Trigonal Cu2NiSn from first principles

The starting structure is that of Cu3Sn (Fm-3m), with 1/3 of the Cu replaced by Ni in one ordered arrangement.

How was it computed?
Our DFT code relaxed the cell in r2SCAN, with our DFT code's soft PAW datasets, plane waves to 500 eV, Gaussian smearing of 0.1 eV. A copy was also relaxed with the hybrid HSE06 (our DFT code) and PBEsol (our DFT code).

Computing times, on virtual CPUs of a shared AMD EPYC server
Method | k-points | One run
r2SCAN (our DFT code) | 10×10×10 | 2.5 min on 1 CPU
r2SCAN (VASP) | 10×10×10 | not given
PBEsol (our DFT code) | 10×10×10 | 1.8 min on 1 CPU
MS1 (VASP) | 10×10×10 | not given
r2SCAN (our DFT code, second run) | 10×10×10 | 1.7 min on 1 CPU
HSE06 (our DFT code) | 8×8×8 | 82 s on 8 CPUs
One run is the wall time to compute the 8-atom cell from scratch, at fixed geometry with those k-points, plus any analysis of its bands, orbitals and charges, which differs between methods.

A machine-learned potential finds that this structure, once disturbed, distorts and gains at least 49 meV per atom. The properties listed below are for a state with no moment on Ni. HSE06 tends to make a metal's bands too wide and its moments too large, so a GGA is often nearer to measurement. The density of states is a broadened average over interpolated bands, and can be 20% or more from the value at the Fermi level itself.

What does the calculation predict?
Property | r2SCAN | HSE06 | PBEsol
Formation energy (eV/atom) | 0.036 | −0.051 | −0.023
Volume per atom (Å³) | 13.51 | 13.73 | 13.35
Density of states at E_F (states/eV per atom) | 0.40 | 0.32 | 0.42

It has no band gap in r2SCAN. It has none in HSE06 either.

What has been measured?
The measured formation enthalpy is −0.1461 eV/atom at 298 K (Schmetterer et al., 2014; on samples of about this composition whose sites are disordered; it is an enthalpy at finite temperature), while r2SCAN gives 0.036 eV/atom.

What is known of its stability?
At 0 K, the machine-learned potential PET-OMat-S finds almost no stiffness against one strain. In r2SCAN it is unstable against its elements.

Where are the atoms?
Trigonal, R3m (No. 160, hexagonal axes), with a = 4.242 Å, c = 20.810 Å
Ni 3a (0, 0, 0.7507), 3a (0, 0, 0.3719)
Cu 3a (0, 0, 0.2504), 3a (0, 0, 0.8769), 3a (0, 0, 0.6236), 3a (0, 0, 0.1271)
Sn 3a (0, 0, 0.0045), 3a (0, 0, 0.4949)